Relaxed structures: Al2NP

One point defect at a time was put into Al2NP: N vacancy; Al vacancy; P-on-Al antisite. The perfect cell has 28 atoms. Its lattice was held, and the atoms relaxed.

A neutral N vacancy in Al2NP (R-3m), 28-atom cell, relaxed in PBEsol (VASP):
{"group": "R-3", "cell": {"a": 8.312, "c": 16.584}, "sites": [["Al", "6c", 0, 0, 0.263], ["Al", "18f", 0.0501, 0.8128, 0.4014], ["Al", "18f", 0.0513, 0.8095, 0.9343], ["N", "18f", 0.0346, 0.811, 0.6683], ["P", "3b", 0, 0, 0.5], ["P", "18f", 0.0482, 0.8079, 0.1635]]}

A neutral Al vacancy in Al2NP (R-3m), 28-atom cell, relaxed in PBEsol (VASP):
27
Lattice="-3.1415 -3.6275 -5.5281 4.7123 -0.9069 -5.5281 1.5708 -4.5344 5.5281" pbc="T T T"
P 0.684 -3.925 -5.698
P 1.365 -6.155 -5.581
P 2.97 -3.641 -5.547
Al 3.218 -5.46 -3.998
Al 1.604 -8.15 -3.856
Al -0.028 -5.488 -3.772
Al 1.407 -2.674 -3.761
Al 4.565 -2.632 -3.771
Al -1.716 -2.76 -3.721
N 3.124 -7.057 -2.887
N 0.114 -7.329 -2.754
N -1.477 -4.607 -2.823
N -0.158 -1.896 -2.779
N 2.924 -1.905 -2.813
N 1.499 -4.53 -2.704
N 4.704 -4.489 -2.747
Al 1.675 -6.357 -1.672
Al 4.715 -6.341 -1.642
Al -0.11 -3.697 -1.568
Al 2.974 -3.619 -1.613
Al -1.738 -6.161 -1.528
Al 1.82 -0.801 -1.525
P -1.535 -8.107 -0.048
P 0.101 -5.598 0.002
P 3.161 -5.446 0.022
P 1.425 -2.623 0.065
Al 1.573 -4.491 1.644

A neutral P-on-Al antisite in Al2NP (R-3m), 28-atom cell, relaxed in PBEsol (VASP):
{"group": "R3", "cell": {"a": 8.312, "c": 16.584}, "sites": [["Al", "3a", 0, 0, 0.7618], ["Al", "9b", 0.0364, 0.8044, 0.8989], ["Al", "9b", 0.0564, 0.8131, 0.4259], ["Al", "9b", 0.1544, 0.4368, 0.7758], ["Al", "9b", 0.1598, 0.4314, 0.2319], ["N", "3a", 0, 0, 0.4916], ["N", "9b", 0.0512, 0.7805, 0.1611], ["N", "9b", 0.1423, 0.4376, 0.4982], ["P", "3a", 0, 0, 0.0098], ["P", "3a", 0, 0, 0.2796], ["P", "9b", 0.0604, 0.8173, 0.6645], ["P", "9b", 0.1251, 0.4068, 0.9959]]}
